Crystal record: Pb2Se3S (Pm)

Pb2Se3S was built from PbSe2 (Pnnm) by replacing 25% of the Se by S in an ordered pattern.

HSE06: hybrid DFT (our DFT code), gave the structure
r2SCAN: meta-GGA DFT (our DFT code), relaxed for itself
PET-OMat-S: machine-learned potential, relaxed for itself
GLLB-SC: DFT with a model potential (GPAW), at the HSE06 geometry

Computing times, on virtual CPUs of a shared AMD EPYC server
Method | k-points | One run
HSE06 (our DFT code) | 3×2×4 | 80 s on 1 CPU
r2SCAN (our DFT code) | 5×4×6 | 78 s on 1 CPU
GLLB-SC (GPAW) | 5×4×6 | not given
PET-OMat-S | n/a | under 1 s on 1 CPU
One run is the wall time to compute the 6-atom cell from scratch, at fixed geometry with those k-points, plus any analysis of its bands, orbitals and charges, which differs between methods. Semilocal runs correct the energies, forces and stresses of HSE06 (our DFT code) for a coarse k-mesh, and a single run's time leaves them out.

Spin-orbit coupling is left out of the properties listed below, though the crystal holds Pb. The formation energy's elemental references include the S8 molecule. The HSE06 k-mesh is coarse, which can put its gap about 0.05 eV off.

Monoclinic, Pm (No. 6), with a = 5.496 Å, b = 4.509 Å, c = 7.488 Å, β = 90.9°
S 1a (0.152, 0, 0.368)
Se 1a (0.855, 0, 0.567), 1b (0.667, 1/2, 0.140), 1b (0.353, 1/2, 0.923)
Pb 1a (0.995, 0, 0.006), 1b (0.478, 1/2, 0.497)

Property | HSE06 | r2SCAN | PET-OMat-S | GLLB-SC
Band gap (eV) | 1.20 | 0.86 | n/a | 1.32
Formation energy (eV/atom) | −0.315 | −0.368 | −0.290 | n/a
Volume per atom (Å³) | 30.92 | 30.40 | 31.72 | n/a
Bulk modulus (GPa) | n/a | n/a | 33 | n/a
Harmonic-mean electron mass (m_e) | n/a | 0.509 | n/a | 0.616
Harmonic-mean hole mass (m_e) | n/a | 0.35 | n/a | 0.37

In HSE06 the gap is indirect.

At 0 K, HSE06 finds no imaginary vibration at the zone centre, though PBEsol in our DFT code finds almost no stiffness against one strain.